Relaxed structures: GaAlB6N8

In GaAlB6N8 at 1 GPa, every Al atom was replaced by Sc, Y or In. Each began in the structure of GaAlB6N8, and the atoms and the lattice relaxed at 1 GPa within its symmetry.

GaAlB6N8 (Pmm2), at 1 GPa, relaxed in r2SCAN+rVV10 (VASP):
{"group": "Pmm2", "cell": {"a": 2.64, "b": 12.459, "c": 4.719}, "sites": [["Al", "1d", 0.5, 0.5, 0.5157], ["B", "1a", 0, 0, 0.0153], ["B", "1b", 0, 0.5, 0.0125], ["B", "2g", 0, 0.25, 0.3181], ["B", "2h", 0.5, 0.2502, 0.8228], ["Ga", "1c", 0.5, 0, 0.5245], ["N", "1a", 0, 0, 0.3006], ["N", "1b", 0, 0.5, 0.3024], ["N", "1c", 0.5, 0, 0.8872], ["N", "1d", 0.5, 0.5, 0.8757], ["N", "2g", 0, 0.2501, 0.6546], ["N", "2h", 0.5, 0.25, 0.1543]]}

GaAlB6N8 (Pmm2), at 1 GPa, relaxed in rev-vdW-DF2 (VASP):
{"group": "Pmm2", "cell": {"a": 2.65, "b": 12.473, "c": 4.737}, "sites": [["Al", "1d", 0.5, 0.5, 0.5192], ["B", "1a", 0, 0, 0.012], ["B", "1b", 0, 0.5, 0.0153], ["B", "2g", 0, 0.2509, 0.3181], ["B", "2h", 0.5, 0.2512, 0.8226], ["Ga", "1c", 0.5, 0, 0.5216], ["N", "1a", 0, 0, 0.2974], ["N", "1b", 0, 0.5, 0.3049], ["N", "1c", 0.5, 0, 0.8845], ["N", "1d", 0.5, 0.5, 0.8797], ["N", "2g", 0, 0.251, 0.6545], ["N", "2h", 0.5, 0.2508, 0.1541]]}

GaScB6N8 (Pmm2), at 1 GPa, relaxed in r2SCAN+rVV10 (VASP):
{"group": "Pmm2", "cell": {"a": 2.657, "b": 11.802, "c": 4.908}, "sites": [["B", "1a", 0, 0, 0.0225], ["B", "1b", 0, 0.5, 0.0179], ["B", "2g", 0, 0.2615, 0.305], ["B", "2h", 0.5, 0.2637, 0.8166], ["Ga", "1c", 0.5, 0, 0.5294], ["N", "1a", 0, 0, 0.3032], ["N", "1b", 0, 0.5, 0.2902], ["N", "1c", 0.5, 0, 0.889], ["N", "1d", 0.5, 0.5, 0.9085], ["N", "2g", 0, 0.2641, 0.6502], ["N", "2h", 0.5, 0.2592, 0.1481], ["Sc", "1d", 0.5, 0.5, 0.5331]]}

GaScB6N8 (Pmm2), at 1 GPa, relaxed in rev-vdW-DF2 (VASP):
{"group": "Pmm2", "cell": {"a": 2.666, "b": 11.79, "c": 4.919}, "sites": [["B", "1a", 0, 0, 0.0211], ["B", "1b", 0, 0.5, 0.019], ["B", "2g", 0, 0.2624, 0.305], ["B", "2h", 0.5, 0.2647, 0.816], ["Ga", "1c", 0.5, 0, 0.5286], ["N", "1a", 0, 0, 0.3021], ["N", "1b", 0, 0.5, 0.2919], ["N", "1c", 0.5, 0, 0.8886], ["N", "1d", 0.5, 0.5, 0.9104], ["N", "2g", 0, 0.2651, 0.6496], ["N", "2h", 0.5, 0.2601, 0.1477], ["Sc", "1d", 0.5, 0.5, 0.5349]]}

GaYB6N8 (Pmm2), at 1 GPa, relaxed in r2SCAN+rVV10 (VASP):
{"group": "Pmm2", "cell": {"a": 2.679, "b": 11.711, "c": 5.016}, "sites": [["B", "1a", 0, 0, 0.0264], ["B", "1b", 0, 0.5, 0.0229], ["B", "2g", 0, 0.2601, 0.2942], ["B", "2h", 0.5, 0.2628, 0.811], ["Ga", "1c", 0.5, 0, 0.5318], ["N", "1a", 0, 0, 0.3052], ["N", "1b", 0, 0.5, 0.284], ["N", "1c", 0.5, 0, 0.891], ["N", "1d", 0.5, 0.5, 0.9282], ["N", "2g", 0, 0.265, 0.6495], ["N", "2h", 0.5, 0.2583, 0.1444], ["Y", "1d", 0.5, 0.5, 0.5458]]}

GaYB6N8 (Pmm2), at 1 GPa, relaxed in rev-vdW-DF2 (VASP):
{"group": "Pmm2", "cell": {"a": 2.689, "b": 11.672, "c": 5.029}, "sites": [["B", "1a", 0, 0, 0.0275], ["B", "1b", 0, 0.5, 0.0219], ["B", "2g", 0, 0.2613, 0.2937], ["B", "2h", 0.5, 0.2642, 0.8104], ["Ga", "1c", 0.5, 0, 0.5334], ["N", "1a", 0, 0, 0.3065], ["N", "1b", 0, 0.5, 0.2836], ["N", "1c", 0.5, 0, 0.8931], ["N", "1d", 0.5, 0.5, 0.9286], ["N", "2g", 0, 0.2664, 0.6486], ["N", "2h", 0.5, 0.2593, 0.1436], ["Y", "1d", 0.5, 0.5, 0.5459]]}

GaInB6N8 (Pmm2), at 1 GPa, relaxed in r2SCAN+rVV10 (VASP):
{"group": "Pmm2", "cell": {"a": 2.671, "b": 12.327, "c": 4.916}, "sites": [["B", "1a", 0, 0, 0.0219], ["B", "1b", 0, 0.5, 0.0165], ["B", "2g", 0, 0.25, 0.3069], ["B", "2h", 0.5, 0.2498, 0.8161], ["Ga", "1c", 0.5, 0, 0.5283], ["In", "1d", 0.5, 0.5, 0.5378], ["N", "1a", 0, 0, 0.3028], ["N", "1b", 0, 0.5, 0.2813], ["N", "1c", 0.5, 0, 0.8885], ["N", "1d", 0.5, 0.5, 0.9096], ["N", "2g", 0, 0.2501, 0.6516], ["N", "2h", 0.5, 0.2495, 0.1488]]}

GaInB6N8 (Pmm2), at 1 GPa, relaxed in rev-vdW-DF2 (VASP):
{"group": "Pmm2", "cell": {"a": 2.68, "b": 12.381, "c": 4.931}, "sites": [["B", "1a", 0, 0, 0.0208], ["B", "1b", 0, 0.5, 0.0173], ["B", "2g", 0, 0.2502, 0.3069], ["B", "2h", 0.5, 0.2499, 0.8156], ["Ga", "1c", 0.5, 0, 0.5277], ["In", "1d", 0.5, 0.5, 0.5392], ["N", "1a", 0, 0, 0.3018], ["N", "1b", 0, 0.5, 0.2824], ["N", "1c", 0.5, 0, 0.8882], ["N", "1d", 0.5, 0.5, 0.9114], ["N", "2g", 0, 0.2502, 0.6513], ["N", "2h", 0.5, 0.2497, 0.1484]]}
